Relaxed structures: Cu2ZnSnS2Te2

In Cu2ZnSnS2Te2 at 4 GPa, every Sn atom was replaced by Ge, Zr or Hf. Each began in the structure of Cu2ZnSnS2Te2, and the atoms and the lattice relaxed at 4 GPa within its symmetry.

Cu2ZnSnS2Te2 (Fmm2), at 4 GPa, relaxed in AM05 (VASP):
{"group": "Fmm2", "cell": {"a": 7.878, "b": 8.035, "c": 11.29}, "sites": [["Cu", "8b", 0.25, 0.25, 0.0108], ["S", "8d", 0.2449, 0, 0.1007], ["Sn", "4a", 0, 0, 0.7294], ["Te", "8c", 0, 0.2315, 0.3734], ["Zn", "4a", 0, 0, 0.2156]]}

Cu2ZnSnS2Te2 (Fmm2), at 4 GPa, relaxed in r2SCAN+SOC (our DFT code):
{"group": "Fmm2", "cell": {"a": 7.908, "b": 8.093, "c": 11.342}, "sites": [["Cu", "8b", 0.25, 0.25, 0.011], ["S", "8d", 0.2458, 0, 0.1017], ["Sn", "4a", 0, 0, 0.7293], ["Te", "8c", 0, 0.233, 0.372], ["Zn", "4a", 0, 0, 0.216]]}

Cu2ZnSnS2Te2 (Fmm2), at 4 GPa, relaxed in mBEEF (VASP):
{"group": "Fmm2", "cell": {"a": 7.917, "b": 8.101, "c": 11.357}, "sites": [["Cu", "8b", 0.25, 0.25, 0.0079], ["S", "8d", 0.2473, 0, 0.1024], ["Sn", "4a", 0, 0, 0.7304], ["Te", "8c", 0, 0.2337, 0.3731], ["Zn", "4a", 0, 0, 0.2177]]}

Cu2ZnSnS2Te2 (Fmm2), at 4 GPa, relaxed in HISS (our DFT code):
{"group": "Fmm2", "cell": {"a": 7.856, "b": 8.127, "c": 11.376}, "sites": [["Cu", "8b", 0.25, 0.25, 0.0106], ["S", "8d", 0.2498, 0, 0.6045], ["Sn", "4a", 0, 0, 0.7306], ["Te", "8c", 0, 0.235, 0.3689], ["Zn", "4a", 0, 0, 0.2163]]}

Cu2ZnSnS2Te2 (Fmm2), at 4 GPa, relaxed in rev-vdW-DF2 (CP2K):
{"group": "Fmm2", "cell": {"a": 7.971, "b": 8.171, "c": 11.508}, "sites": [["Cu", "8b", 0.25, 0.25, 0.0124], ["S", "8d", 0.2438, 0, 0.1003], ["Sn", "4a", 0, 0, 0.7301], ["Te", "8c", 0, 0.2309, 0.3723], ["Zn", "4a", 0, 0, 0.2146]]}

Cu2ZnGeS2Te2 (Fmm2), at 4 GPa, relaxed in r2SCAN (our DFT code):
{"group": "Fmm2", "cell": {"a": 7.768, "b": 7.963, "c": 11.089}, "sites": [["Cu", "8b", 0.25, 0.25, 0.0118], ["Ge", "4a", 0, 0, 0.7283], ["S", "8d", 0.2388, 0, 0.6064], ["Te", "8c", 0, 0.2467, 0.3668], ["Zn", "4a", 0, 0, 0.2165]]}

Cu2ZnGeS2Te2 (Fmm2), at 4 GPa, relaxed in PBEsol (our DFT code):
{"group": "Fmm2", "cell": {"a": 7.716, "b": 7.905, "c": 11.019}, "sites": [["Cu", "8b", 0.25, 0.25, 0.0124], ["Ge", "4a", 0, 0, 0.7288], ["S", "8d", 0.2405, 0, 0.605], ["Te", "8c", 0, 0.2446, 0.368], ["Zn", "4a", 0, 0, 0.2153]]}

Cu2ZnGeS2Te2 (Fmm2), at 4 GPa, relaxed in AM05 (VASP):
{"group": "Fmm2", "cell": {"a": 7.731, "b": 7.923, "c": 11.044}, "sites": [["Cu", "8b", 0.25, 0.25, 0.0121], ["Ge", "4a", 0, 0, 0.7284], ["S", "8d", 0.2399, 0, 0.6053], ["Te", "8c", 0, 0.2454, 0.3678], ["Zn", "4a", 0, 0, 0.2159]]}

Cu2ZnGeS2Te2 (Fmm2), at 4 GPa, relaxed in r2SCAN+SOC (our DFT code):
{"group": "Fmm2", "cell": {"a": 7.764, "b": 7.964, "c": 11.099}, "sites": [["Cu", "8b", 0.25, 0.25, 0.0119], ["Ge", "4a", 0, 0, 0.7284], ["S", "8d", 0.239, 0, 0.6063], ["Te", "8c", 0, 0.2464, 0.3668], ["Zn", "4a", 0, 0, 0.2163]]}

Cu2ZnGeS2Te2 (Fmm2), at 4 GPa, relaxed in mBEEF (VASP):
{"group": "Fmm2", "cell": {"a": 7.787, "b": 7.939, "c": 11.105}, "sites": [["Cu", "8b", 0.25, 0.25, 0.0076], ["Ge", "4a", 0, 0, 0.7273], ["S", "8d", 0.2379, 0, 0.6076], ["Te", "8c", 0, 0.2492, 0.3682], ["Zn", "4a", 0, 0, 0.2207]]}

Cu2ZnGeS2Te2 (Fmm2), at 4 GPa, relaxed in HISS (our DFT code):
{"group": "Fmm2", "cell": {"a": 7.715, "b": 7.991, "c": 11.144}, "sites": [["Cu", "8b", 0.25, 0.25, 0.0115], ["Ge", "4a", 0, 0, 0.7285], ["S", "8d", 0.2355, 0, 0.6088], ["Te", "8c", 0, 0.2492, 0.3639], ["Zn", "4a", 0, 0, 0.2179]]}

Cu2ZnGeS2Te2 (Fmm2), at 4 GPa, relaxed in HSE06 (VASP):
{"group": "Fmm2", "cell": {"a": 7.746, "b": 8.015, "c": 11.155}, "sites": [["Cu", "8b", 0.25, 0.25, 0.0119], ["Ge", "4a", 0, 0, 0.7286], ["S", "8d", 0.2358, 0, 0.6077], ["Te", "8c", 0, 0.2485, 0.3649], ["Zn", "4a", 0, 0, 0.2173]]}

Cu2ZnGeS2Te2 (Fmm2), at 4 GPa, relaxed in rev-vdW-DF2 (CP2K):
{"group": "Fmm2", "cell": {"a": 7.809, "b": 8.053, "c": 11.279}, "sites": [["Cu", "8b", 0.25, 0.25, 0.014], ["Ge", "4a", 0, 0, 0.7285], ["S", "8d", 0.2412, 0, 0.605], ["Te", "8c", 0, 0.2443, 0.3667], ["Zn", "4a", 0, 0, 0.2149]]}

Cu2ZnZrS2Te2 (Fmm2), at 4 GPa, relaxed in r2SCAN (our DFT code):
{"group": "Fmm2", "cell": {"a": 7.904, "b": 8.511, "c": 10.275}, "sites": [["Cu", "8b", 0.25, 0.25, 0.4761], ["S", "8c", 0, 0.2364, 0.858], ["Te", "8d", 0.2255, 0, 0.1137], ["Zn", "4a", 0, 0, 0.7482], ["Zr", "4a", 0, 0, 0.4414]]}

Cu2ZnZrS2Te2 (Fmm2), at 4 GPa, relaxed in PBEsol (our DFT code):
{"group": "Fmm2", "cell": {"a": 7.784, "b": 8.55, "c": 9.855}, "sites": [["Cu", "8b", 0.25, 0.25, 0.4775], ["S", "8c", 0, 0.2365, 0.856], ["Te", "8d", 0.2192, 0, 0.1162], ["Zn", "4a", 0, 0, 0.7493], ["Zr", "4a", 0, 0, 0.4365]]}

Cu2ZnZrS2Te2 (Fmm2), at 4 GPa, relaxed in AM05 (VASP):
{"group": "Fmm2", "cell": {"a": 7.81, "b": 8.487, "c": 10.062}, "sites": [["Cu", "8b", 0.25, 0.25, 0.4763], ["S", "8c", 0, 0.2366, 0.8571], ["Te", "8d", 0.2206, 0, 0.115], ["Zn", "4a", 0, 0, 0.7474], ["Zr", "4a", 0, 0, 0.4409]]}

Cu2ZnZrS2Te2 (Fmm2), at 4 GPa, relaxed in r2SCAN+SOC (our DFT code):
{"group": "Fmm2", "cell": {"a": 7.906, "b": 8.505, "c": 10.282}, "sites": [["Cu", "8b", 0.25, 0.25, 0.4758], ["S", "8c", 0, 0.2364, 0.8581], ["Te", "8d", 0.2255, 0, 0.1138], ["Zn", "4a", 0, 0, 0.7481], ["Zr", "4a", 0, 0, 0.4417]]}

Cu2ZnZrS2Te2 (Fmm2), at 4 GPa, relaxed in mBEEF (VASP):
{"group": "Fmm2", "cell": {"a": 7.928, "b": 8.356, "c": 10.623}, "sites": [["Cu", "8b", 0.25, 0.25, 0.4761], ["S", "8c", 0, 0.2371, 0.8601], ["Te", "8d", 0.2267, 0, 0.111], ["Zn", "4a", 0, 0, 0.7417], ["Zr", "4a", 0, 0, 0.449]]}

Cu2ZnZrS2Te2 (Fmm2), at 4 GPa, relaxed in HISS (our DFT code):
{"group": "Fmm2", "cell": {"a": 7.954, "b": 8.489, "c": 10.338}, "sites": [["Cu", "8b", 0.25, 0.25, 0.4755], ["S", "8c", 0, 0.2399, 0.8571], ["Te", "8d", 0.2289, 0, 0.1129], ["Zn", "4a", 0, 0, 0.75], ["Zr", "4a", 0, 0, 0.4442]]}

Cu2ZnZrS2Te2 (Fmm2), at 4 GPa, relaxed in HSE06 (VASP):
{"group": "Fmm2", "cell": {"a": 7.944, "b": 8.512, "c": 10.326}, "sites": [["Cu", "8b", 0.25, 0.25, 0.4753], ["S", "8c", 0, 0.241, 0.8563], ["Te", "8d", 0.2264, 0, 0.1133], ["Zn", "4a", 0, 0, 0.7499], ["Zr", "4a", 0, 0, 0.4454]]}

Cu2ZnZrS2Te2 (Fmm2), at 4 GPa, relaxed in rev-vdW-DF2 (CP2K):
{"group": "Fmm2", "cell": {"a": 7.925, "b": 8.553, "c": 10.273}, "sites": [["Cu", "8b", 0.25, 0.25, 0.4741], ["S", "8c", 0, 0.2414, 0.8544], ["Te", "8d", 0.2208, 0, 0.1165], ["Zn", "4a", 0, 0, 0.7491], ["Zr", "4a", 0, 0, 0.4461]]}

Cu2ZnHfS2Te2 (Fmm2), at 4 GPa, relaxed in r2SCAN (our DFT code):
{"group": "Fmm2", "cell": {"a": 7.967, "b": 8.166, "c": 10.952}, "sites": [["Cu", "8b", 0.25, 0.25, 0.4867], ["Hf", "4a", 0, 0, 0.2996], ["S", "8c", 0, 0.2325, 0.8923], ["Te", "8d", 0.2445, 0, 0.1283], ["Zn", "4a", 0, 0, 0.7711]]}

Cu2ZnHfS2Te2 (Fmm2), at 4 GPa, relaxed in PBEsol (our DFT code):
{"group": "Fmm2", "cell": {"a": 7.877, "b": 8.215, "c": 10.626}, "sites": [["Cu", "8b", 0.25, 0.25, 0.4858], ["Hf", "4a", 0, 0, 0.3096], ["S", "8c", 0, 0.2275, 0.8912], ["Te", "8d", 0.2393, 0, 0.127], ["Zn", "4a", 0, 0, 0.7676]]}

Cu2ZnHfS2Te2 (Fmm2), at 4 GPa, relaxed in AM05 (VASP):
{"group": "Fmm2", "cell": {"a": 7.891, "b": 8.206, "c": 10.695}, "sites": [["Cu", "8b", 0.25, 0.25, 0.4859], ["Hf", "4a", 0, 0, 0.3075], ["S", "8c", 0, 0.229, 0.8914], ["Te", "8d", 0.2398, 0, 0.1273], ["Zn", "4a", 0, 0, 0.7684]]}

Cu2ZnHfS2Te2 (Fmm2), at 4 GPa, relaxed in r2SCAN+SOC (our DFT code):
{"group": "Fmm2", "cell": {"a": 7.967, "b": 8.16, "c": 10.959}, "sites": [["Cu", "8b", 0.25, 0.25, 0.4866], ["Hf", "4a", 0, 0, 0.2995], ["S", "8c", 0, 0.2326, 0.8923], ["Te", "8d", 0.2445, 0, 0.1284], ["Zn", "4a", 0, 0, 0.7712]]}

Cu2ZnHfS2Te2 (Fmm2), at 4 GPa, relaxed in mBEEF (VASP):
{"group": "Fmm2", "cell": {"a": 7.919, "b": 8.139, "c": 11.087}, "sites": [["Cu", "8b", 0.25, 0.25, 0.4918], ["Hf", "4a", 0, 0, 0.2924], ["S", "8c", 0, 0.2382, 0.8909], ["Te", "8d", 0.2468, 0, 0.1266], ["Zn", "4a", 0, 0, 0.7742]]}

Cu2ZnHfS2Te2 (Fmm2), at 4 GPa, relaxed in HISS (our DFT code):
{"group": "Fmm2", "cell": {"a": 8.03, "b": 8.129, "c": 11.093}, "sites": [["Cu", "8b", 0.25, 0.25, 0.4884], ["Hf", "4a", 0, 0, 0.2941], ["S", "8c", 0, 0.236, 0.8912], ["Te", "8d", 0.2469, 0, 0.1298], ["Zn", "4a", 0, 0, 0.7722]]}

Cu2ZnHfS2Te2 (Fmm2), at 4 GPa, relaxed in HSE06 (VASP):
{"group": "Fmm2", "cell": {"a": 8.027, "b": 8.15, "c": 11.051}, "sites": [["Cu", "8b", 0.25, 0.25, 0.4877], ["Hf", "4a", 0, 0, 0.2962], ["S", "8c", 0, 0.2359, 0.8915], ["Te", "8d", 0.2444, 0, 0.1296], ["Zn", "4a", 0, 0, 0.7714]]}

Cu2ZnHfS2Te2 (Fmm2), at 4 GPa, relaxed in rev-vdW-DF2 (CP2K):
{"group": "Fmm2", "cell": {"a": 8.032, "b": 8.169, "c": 11.04}, "sites": [["Cu", "8b", 0.25, 0.25, 0.4846], ["Hf", "4a", 0, 0, 0.3022], ["S", "8c", 0, 0.2319, 0.8924], ["Te", "8d", 0.2407, 0, 0.1301], ["Zn", "4a", 0, 0, 0.7689]]}
